Relaxed structures: SbSI

In SbSI, every Sb atom was replaced by P, As or Bi. Each began in the structure of SbSI, and the atoms and the lattice relaxed within its symmetry.

SbSI (C2/m), relaxed in LDA (VASP):
{"group": "C2/m", "cell": {"a": 12.21, "b": 4.003, "c": 8.54, "beta": 126.55}, "sites": [["I", "4i", 0.0835, 0.5, 0.8584], ["S", "4i", 0.1708, 0, 0.5738], ["Sb", "4i", 0.1522, 0, 0.2665]]}

SbSI (C2/m), relaxed in vdW-DF3-opt2 (Quantum ESPRESSO):
{"group": "C2/m", "cell": {"a": 12.562, "b": 4.07, "c": 8.791, "beta": 126.61}, "sites": [["I", "4i", 0.0808, 0.5, 0.8556], ["S", "4i", 0.1731, 0, 0.5745], ["Sb", "4i", 0.1516, 0, 0.2716]]}

SbSI (C2/m), relaxed in HSE06+D3(BJ) (our DFT code):
{"group": "C2/m", "cell": {"a": 12.189, "b": 4.008, "c": 8.568, "beta": 126.49}, "sites": [["I", "4i", 0.0818, 0.5, 0.8544], ["S", "4i", 0.1727, 0, 0.5738], ["Sb", "4i", 0.1512, 0, 0.2691]]}

PSI (C2/m), unstable to distortion according to a learned potential, relaxed in r2SCAN+D3(BJ) (our DFT code):
{"group": "C2/m", "cell": {"a": 12.86, "b": 3.739, "c": 8.536, "beta": 130.57}, "sites": [["I", "4i", 0.0702, 0.5, 0.3003], ["P", "4i", 0.1373, 0, 0.9833], ["S", "4i", 0.2055, 0, 0.8134]]}

PSI (C2/m), unstable to distortion according to a learned potential, relaxed in rVV10 (our DFT code):
{"group": "C2/m", "cell": {"a": 13.034, "b": 3.806, "c": 8.554, "beta": 130.95}, "sites": [["I", "4i", 0.0748, 0.5, 0.8427], ["P", "4i", 0.1379, 0, 0.2919], ["S", "4i", 0.203, 0, 0.5983]]}

PSI (C2/m), unstable to distortion according to a learned potential, relaxed in HSE06+D3(BJ) (our DFT code):
{"group": "C2/m", "cell": {"a": 12.415, "b": 3.664, "c": 8.191, "beta": 129.75}, "sites": [["I", "4i", 0.0714, 0.5, 0.3035], ["P", "4i", 0.1359, 0, 0.9893], ["S", "4i", 0.2059, 0, 0.811]]}

AsSI (C2/m), unstable to distortion according to a learned potential, relaxed in rVV10 (our DFT code):
{"group": "C2/m", "cell": {"a": 12.971, "b": 3.919, "c": 8.683, "beta": 129.22}, "sites": [["As", "4i", 0.1404, 0, 0.2848], ["I", "4i", 0.0782, 0.5, 0.851], ["S", "4i", 0.1934, 0, 0.5943]]}

AsSI (C2/m), unstable to distortion according to a learned potential, relaxed in LDA (VASP):
{"group": "C2/m", "cell": {"a": 12.688, "b": 3.782, "c": 8.359, "beta": 130.26}, "sites": [["As", "4i", 0.1389, 0, 0.2742], ["I", "4i", 0.0795, 0.5, 0.8557], ["S", "4i", 0.1935, 0, 0.594]]}

AsSI (C2/m), unstable to distortion according to a learned potential, relaxed in vdW-DF3-opt2 (Quantum ESPRESSO):
{"group": "C2/m", "cell": {"a": 12.934, "b": 3.856, "c": 8.562, "beta": 129.76}, "sites": [["As", "4i", 0.1402, 0, 0.2796], ["I", "4i", 0.0765, 0.5, 0.8509], ["S", "4i", 0.1933, 0, 0.5936]]}

AsSI (C2/m), unstable to distortion according to a learned potential, relaxed in HSE06+D3(BJ) (our DFT code):
{"group": "C2/m", "cell": {"a": 12.646, "b": 3.788, "c": 8.368, "beta": 129.83}, "sites": [["As", "4i", 0.1392, 0, 0.2779], ["I", "4i", 0.0765, 0.5, 0.8494], ["S", "4i", 0.194, 0, 0.5931]]}

BiSI (C2/m), relaxed in r2SCAN+D3(BJ) (our DFT code):
{"group": "C2/m", "cell": {"a": 12.672, "b": 4.134, "c": 8.891, "beta": 125.58}, "sites": [["Bi", "4i", 0.1562, 0, 0.2706], ["I", "4i", 0.0807, 0.5, 0.8616], ["S", "4i", 0.1708, 0, 0.5742]]}

BiSI (C2/m), relaxed in rVV10 (our DFT code):
{"group": "C2/m", "cell": {"a": 12.562, "b": 4.183, "c": 8.89, "beta": 124.4}, "sites": [["Bi", "4i", 0.1608, 0, 0.2694], ["I", "4i", 0.0833, 0.5, 0.8631], ["S", "4i", 0.1653, 0, 0.5721]]}

BiSI (C2/m), relaxed in HSE06+D3(BJ) (our DFT code):
{"group": "C2/m", "cell": {"a": 12.105, "b": 4.069, "c": 8.566, "beta": 124.32}, "sites": [["Bi", "4i", 0.1631, 0, 0.2657], ["I", "4i", 0.083, 0.5, 0.8613], ["S", "4i", 0.1631, 0, 0.5683]]}

AsSI (C2/m), held on the lattice of SbSI, relaxed in r2SCAN+D3(BJ) (our DFT code):
{"group": "C2/m", "cell": {"a": 12.694, "b": 4.074, "c": 8.913, "beta": 127.29}, "sites": [["As", "4i", 0.1469, 0, 0.3027], ["I", "4i", 0.0632, 0.5, 0.833], ["S", "4i", 0.1928, 0, 0.5885]]}

AsSI (C2/m), held on the lattice of SbSI, relaxed in rVV10 (our DFT code):
{"group": "C2/m", "cell": {"a": 12.554, "b": 4.129, "c": 8.903, "beta": 125.9}, "sites": [["As", "4i", 0.1479, 0, 0.3024], ["I", "4i", 0.069, 0.5, 0.8384], ["S", "4i", 0.1891, 0, 0.59]]}

AsSI (C2/m), held on the lattice of SbSI, relaxed in HSE06+D3(BJ) (our DFT code):
{"group": "C2/m", "cell": {"a": 12.189, "b": 4.008, "c": 8.569, "beta": 126.49}, "sites": [["As", "4i", 0.1477, 0, 0.2957], ["I", "4i", 0.0672, 0.5, 0.8374], ["S", "4i", 0.1889, 0, 0.5876]]}
